Relaxed structures: CdIn2O4

In CdIn2O4, one In atom in 8 was replaced by V or Pt. All runs used one cell of 28 atoms, in which the atoms and the lattice relaxed.

V substituting for In in CdIn2O4 (I41/amd), 1 in 8, spin-polarized, relaxed in r2SCAN:
{"group": "P2/m", "cell": {"a": 6.453, "b": 6.489, "c": 9.122, "beta": 90.58}, "sites": [["Cd", "2m", 0.249, 0, 0.6286], ["Cd", "2n", 0.2507, 0.5, 0.8801], ["In", "1d", 0.5, 0, 0], ["In", "1f", 0, 0.5, 0.5], ["In", "1h", 0.5, 0.5, 0.5], ["In", "4o", 0.245, 0.2495, 0.2467], ["O", "2m", 0.0158, 0, 0.2202], ["O", "2m", 0.4684, 0, 0.237], ["O", "2n", 0.0239, 0.5, 0.2621], ["O", "2n", 0.4717, 0.5, 0.2591], ["O", "4o", 0.2367, 0.2135, 0.0088], ["O", "4o", 0.249, 0.274, 0.4859], ["V", "1a", 0, 0, 0]]}

V substituting for In in CdIn2O4 (I41/amd), 1 in 8, spin-polarized, relaxed in PBEsol:
{"group": "P2/m", "cell": {"a": 6.432, "b": 6.484, "c": 9.126, "beta": 90.6}, "sites": [["Cd", "2m", 0.2493, 0, 0.6285], ["Cd", "2n", 0.25, 0.5, 0.8799], ["In", "1d", 0.5, 0, 0], ["In", "1f", 0, 0.5, 0.5], ["In", "1h", 0.5, 0.5, 0.5], ["In", "4o", 0.2437, 0.2493, 0.247], ["O", "2m", 0.0141, 0, 0.219], ["O", "2m", 0.4692, 0, 0.2348], ["O", "2n", 0.0228, 0.5, 0.2621], ["O", "2n", 0.4715, 0.5, 0.257], ["O", "4o", 0.2289, 0.2112, 0.007], ["O", "4o", 0.2494, 0.2728, 0.4862], ["V", "1a", 0, 0, 0]]}

V substituting for In in CdIn2O4 (I41/amd), 1 in 8, spin-polarized, relaxed in r2SCAN+D3(BJ)-ATM:
{"group": "P2/m", "cell": {"a": 6.441, "b": 6.478, "c": 9.099, "beta": 90.6}, "sites": [["Cd", "2m", 0.249, 0, 0.6285], ["Cd", "2n", 0.251, 0.5, 0.8802], ["In", "1d", 0.5, 0, 0], ["In", "1f", 0, 0.5, 0.5], ["In", "1h", 0.5, 0.5, 0.5], ["In", "4o", 0.245, 0.2495, 0.2466], ["O", "2m", 0.0156, 0, 0.2203], ["O", "2m", 0.4683, 0, 0.2373], ["O", "2n", 0.0237, 0.5, 0.2619], ["O", "2n", 0.4717, 0.5, 0.259], ["O", "4o", 0.2369, 0.2136, 0.0086], ["O", "4o", 0.2489, 0.2739, 0.486], ["V", "1a", 0, 0, 0]]}

Pt substituting for In in CdIn2O4 (I41/amd), 1 in 8, spin-polarized, relaxed in r2SCAN:
{"group": "P2/m", "cell": {"a": 6.501, "b": 6.51, "c": 9.18, "beta": 90.16}, "sites": [["Cd", "2m", 0.2521, 0, 0.628], ["Cd", "2n", 0.2454, 0.5, 0.8747], ["In", "1d", 0.5, 0, 0], ["In", "1f", 0, 0.5, 0.5], ["In", "1h", 0.5, 0.5, 0.5], ["In", "4o", 0.2486, 0.2503, 0.2497], ["O", "2m", 0.0212, 0, 0.2221], ["O", "2m", 0.4702, 0, 0.2347], ["O", "2n", 0.0277, 0.5, 0.2629], ["O", "2n", 0.4729, 0.5, 0.2586], ["O", "4o", 0.2354, 0.213, 0.0101], ["O", "4o", 0.2494, 0.2745, 0.4866], ["Pt", "1a", 0, 0, 0]]}

Pt substituting for In in CdIn2O4 (I41/amd), 1 in 8, spin-polarized, relaxed in PBEsol:
{"group": "P2/m", "cell": {"a": 6.496, "b": 6.5, "c": 9.168, "beta": 90.08}, "sites": [["Cd", "2m", 0.2518, 0, 0.6284], ["Cd", "2n", 0.2442, 0.5, 0.8749], ["In", "1d", 0.5, 0, 0], ["In", "1f", 0, 0.5, 0.5], ["In", "1h", 0.5, 0.5, 0.5], ["In", "4o", 0.249, 0.2503, 0.2499], ["O", "2m", 0.0205, 0, 0.2212], ["O", "2m", 0.4714, 0, 0.2351], ["O", "2n", 0.0273, 0.5, 0.2627], ["O", "2n", 0.4742, 0.5, 0.2577], ["O", "4o", 0.2332, 0.2122, 0.0096], ["O", "4o", 0.2493, 0.2735, 0.4872], ["Pt", "1a", 0, 0, 0]]}

Pt substituting for In in CdIn2O4 (I41/amd), 1 in 8, spin-polarized, relaxed in r2SCAN+D3(BJ)-ATM:
{"group": "P2/m", "cell": {"a": 6.487, "b": 6.497, "c": 9.16, "beta": 90.16}, "sites": [["Cd", "2m", 0.2519, 0, 0.628], ["Cd", "2n", 0.2455, 0.5, 0.8749], ["In", "1d", 0.5, 0, 0], ["In", "1f", 0, 0.5, 0.5], ["In", "1h", 0.5, 0.5, 0.5], ["In", "4o", 0.2487, 0.2503, 0.2498], ["O", "2m", 0.0211, 0, 0.2223], ["O", "2m", 0.4704, 0, 0.2348], ["O", "2n", 0.0275, 0.5, 0.2628], ["O", "2n", 0.4732, 0.5, 0.2585], ["O", "4o", 0.2356, 0.2132, 0.01], ["O", "4o", 0.2494, 0.2743, 0.4867], ["Pt", "1a", 0, 0, 0]]}

Pt substituting for In in CdIn2O4 (I41/amd), 1 in 8, spin-polarized, relaxed in HSE06:
{"group": "P2/m", "cell": {"a": 6.491, "b": 6.504, "c": 9.165, "beta": 90.23}, "sites": [["Cd", "2m", 0.2528, 0, 0.6282], ["Cd", "2n", 0.246, 0.5, 0.8749], ["In", "1d", 0.5, 0, 0], ["In", "1f", 0, 0.5, 0.5], ["In", "1h", 0.5, 0.5, 0.5], ["In", "4o", 0.2482, 0.2505, 0.2496], ["O", "2m", 0.0209, 0, 0.2205], ["O", "2m", 0.4693, 0, 0.2343], ["O", "2n", 0.0276, 0.5, 0.2631], ["O", "2n", 0.4722, 0.5, 0.2589], ["O", "4o", 0.2331, 0.2108, 0.01], ["O", "4o", 0.2492, 0.2745, 0.4864], ["Pt", "1a", 0, 0, 0]]}
